Relaxed structures: MgZn2In2O6

The amount of N in MgZn2In2O6 was varied, by putting it in place of one O atom (next to 1 In and 3 Zn) in cells of 33 and 11 atoms. In each cell the atoms and the lattice relaxed.

MgZn2In2O6 (R3m), relaxed in BLYP+D3 (SIESTA):
{"group": "R3m", "cell": {"a": 3.469, "c": 42.69}, "sites": [["In", "3a", 0, 0, 0.8635], ["In", "3a", 0, 0, 0.9987], ["Mg", "3a", 0, 0, 0.2601], ["O", "3a", 0, 0, 0.0842], ["O", "3a", 0, 0, 0.201], ["O", "3a", 0, 0, 0.3073], ["O", "3a", 0, 0, 0.6908], ["O", "3a", 0, 0, 0.8114], ["O", "3a", 0, 0, 0.9159], ["Zn", "3a", 0, 0, 0.1303], ["Zn", "3a", 0, 0, 0.7368]]}

N substituting for O (next to 1 In and 3 Zn) in MgZn2In2O6 (R3m), 5.56% N, spin-polarized, relaxed in PBEsol (VASP):
33
Lattice="5.1286 -2.961 -0.0001 5.1285 2.9607 -0.0001 -1.7098 0.9872 13.8294" pbc="T T T"
O 3.42 -1.974 0.989
O 1.71 0.986 0.989
O 5.128 0.987 0.983
Zn 3.419 -1.973 2.922
Zn 1.709 0.987 2.922
Zn 5.127 0.988 2.914
O -0.001 0.012 3.47
O 3.409 -0.005 3.47
O 6.847 -0.005 3.469
Zn 3.473 0.032 5.432
Zn 6.783 0.031 5.431
Zn 5.127 2.898 5.432
O 3.418 -1.974 5.978
O 1.709 0.987 5.978
N 5.128 0.987 5.966
In 3.419 -1.974 8.141
In 1.71 0.987 8.141
In 5.128 0.987 8.14
O 0 0.006 8.411
O 3.414 -0.003 8.411
O 6.843 -0.003 8.412
O 5.128 0.987 10.34
O 3.419 -1.974 10.356
O 1.71 0.987 10.356
Mg 0 0.002 10.771
Mg 3.418 -0.002 10.771
Mg 6.839 -0.001 10.771
O 0.002 -0.001 12.762
O 3.421 -0.001 12.762
O 6.834 0.002 12.762
In 1.711 0.987 13.758
In 5.128 0.987 13.764
In 8.548 0.986 13.758

N substituting for O (next to 1 In and 3 Zn) in MgZn2In2O6 (R3m), 5.56% N, spin-polarized, relaxed in BLYP+D3 (SIESTA):
33
Lattice="5.1964 -3.0002 0.0007 5.1972 3.0016 0.0003 -1.7308 0.9993 14.2243" pbc="T T T"
O 3.465 -2 1.017
O 1.733 1 1.017
O 5.197 1.001 1.012
Zn 3.466 -2 2.981
Zn 1.734 0.999 2.981
Zn 5.198 1.001 2.971
O 0.002 0.009 3.577
O 3.457 -0.005 3.577
O 6.939 -0.005 3.576
Zn 3.516 0.028 5.565
Zn 6.882 0.028 5.564
Zn 5.2 2.943 5.565
O 3.466 -2.001 6.164
O 1.734 1 6.164
N 5.199 1 6.152
In 3.464 -2 8.361
In 1.733 1.001 8.361
In 5.197 1.001 8.369
O 0 0.008 8.718
O 3.458 -0.004 8.718
O 6.936 -0.003 8.719
O 5.196 1.002 10.649
O 3.463 -2 10.663
O 1.731 1.001 10.663
Mg -0.001 0.002 11.072
Mg 3.462 0 11.073
Mg 6.929 0.001 11.073
O 3.467 0 13.104
O 6.928 0.001 13.105
O 5.199 3 13.104
In 3.466 -2.001 14.14
In 1.734 1 14.14
In 5.199 1 14.144

N substituting for O (next to 1 In and 3 Zn) in MgZn2In2O6 (R3m), 16.7% N, spin-polarized, relaxed in PBEsol (VASP):
11
Lattice="-3.3944 0 0 1.6972 -2.9397 0 1.6972 0.9799 13.9289" pbc="T T T"
O 0 -1.96 0.981
Zn 0 -1.96 2.918
O 0 0 3.464
Zn 0 0 5.447
N 0 -1.96 5.988
In 0 -1.96 8.154
O 0 0 8.63
O 0 -1.96 10.474
Mg 0 0 10.837
O 0 0 12.841
In 0 -1.96 13.842

N substituting for O (next to 1 In and 3 Zn) in MgZn2In2O6 (R3m), 16.7% N, spin-polarized, relaxed in BLYP+D3 (SIESTA):
11
Lattice="-3.4142 0 0 1.7071 -2.9568 0 1.7071 0.9856 14.585" pbc="T T T"
O 0 -1.971 1.032
Zn 0 -1.971 3
O 0 0 3.622
Zn 0 0 5.624
N 0 -1.971 6.258
In 0 -1.971 8.429
O 0 0 9.125
O 0 -1.971 11.082
Mg 0 0 11.395
O 0 0 13.444
In 0 -1.971 14.5
